Crystal record: Ga6BN2As5 (Cm)

This crystal was derived from Ga6AlN2P5 (Cm; itself made from GaP by substitution) by replacing P by As, then replacing Al by B.

VASP relaxed the cell in r2SCAN, with PBE PAW potentials (B, N, Ga_d, As), a 520 eV cutoff, Gaussian smearing of 0.02 eV. That geometry also served for the hybrid HSE06 (VASP). A copy was also relaxed with PBEsol (VASP).

Computing times, on virtual CPUs of a shared Intel Xeon server
Method | k-points | One run
r2SCAN (VASP) | 7×7×2 | 4.5 min on 8 CPUs
PBEsol (VASP) | 7×7×2 | 3 min on 4 CPUs
mBEEF (VASP) | 7×7×2 | 6.5 min on 4 CPUs
HSE06 (VASP) | 4×4×1 | 7.9 min on 16 CPUs
One run is the wall time to compute the 14-atom cell from scratch, at fixed geometry with those k-points, plus any analysis of its bands, orbitals and charges, which differs between methods.

data_Ga6BN2As5
_symmetry_space_group_name_H-M 'Cm'
_symmetry_Int_Tables_number 8
_cell_length_a 12.239
_cell_length_b 3.703
_cell_length_c 11.045
_cell_angle_alpha 90
_cell_angle_beta 95.17
_cell_angle_gamma 90
loop_
_atom_site_label
_atom_site_fract_x
_atom_site_fract_y
_atom_site_fract_z
N1 0.7732 0 0.2609
N2 0.4629 0 0.1227
B1 0.8418 0 0.3812
As1 0.6086 0 0.6795
As2 0.3242 0 0.4901
As3 0.0227 0 0.3704
As4 0.1753 0 0.0051
As5 0.8903 0 0.8313
Ga1 0.9836 0 0.0386
Ga2 0.705 0 0.8768
Ga3 0.4175 0 0.6991
Ga4 0.1422 0 0.5548
Ga5 0.5901 0 0.2611
Ga6 0.3125 0 0.1781

Property | Method and value
Band gap (eV) | r2SCAN gives 0.49, HSE06 gives 0.96, PBEsol gives 0.11
Formation energy (eV/atom) | r2SCAN gives −0.245, PBEsol gives −0.159
Volume per atom (Å³) | r2SCAN gives 17.80, PBEsol gives 17.67
Harmonic-mean hole mass (m_e) | r2SCAN gives 0.12

In r2SCAN the gap is direct; the valence edge is mainly As p; the conduction edge is mainly Ga s and As s.

At 0 K, the machine-learned potential PET-OMat-S finds no imaginary vibration in a supercell of 56 atoms.